Relaxed structures: Ta2Si3C5

The amount of B in Ta2Si3C5 was varied, by putting it in place of one C atom (site 5 of 5) in cells of 40 and 10 atoms. In each cell the atoms and the lattice relaxed.

B substituting for C (site 5 of 5) in Ta2Si3C5 (P3m1), 5% B, relaxed in PBE (Quantum ESPRESSO):
{"group": "P3m1", "cell": {"a": 6.41, "c": 13.58}, "sites": [["B", "1a", 0, 0, 0.7342], ["C", "1a", 0, 0, 0.172], ["C", "1b", "1/3", "2/3", 0.5399], ["C", "1b", "1/3", "2/3", 0.9474], ["C", "1c", "2/3", "1/3", 0.3552], ["C", "3d", 0.0001, 0.5, 0.172], ["C", "3d", 0.0012, 0.5006, 0.7234], ["C", "3d", 0.1666, 0.3332, 0.3554], ["C", "3d", 0.3336, 0.1668, 0.9517], ["C", "3d", 0.3339, 0.167, 0.5403], ["Si", "1a", 0, 0, 0.585], ["Si", "1b", "1/3", "2/3", 0.3987], ["Si", "1c", "2/3", "1/3", 0.2132], ["Si", "3d", 0.0004, 0.5002, 0.5842], ["Si", "3d", 0.1667, 0.3333, 0.2136], ["Si", "3d", 0.3335, 0.1667, 0.3988], ["Ta", "1a", 0, 0, 0.0126], ["Ta", "1b", "1/3", "2/3", 0.7913], ["Ta", "3d", 0.0024, 0.5012, 0.0125], ["Ta", "3d", 0.3482, 0.1741, 0.7982]]}

B substituting for C (site 5 of 5) in Ta2Si3C5 (P3m1), 20% B, relaxed in PBE (Quantum ESPRESSO):
10
Lattice="0 1.6043 -2.7788 0 1.6043 2.7788 13.8296 0 0" pbc="T T T"
Si 2.968 1.604 -0.926
C 4.883 1.604 -0.926
Si 5.486 0 0
C 7.39 0 0
Ta 11.081 0 0
C 13.22 0 0
Ta 0.235 1.604 0.926
C 2.391 1.604 0.926
Si 8.01 1.604 0.926
B 10.026 1.604 0.926
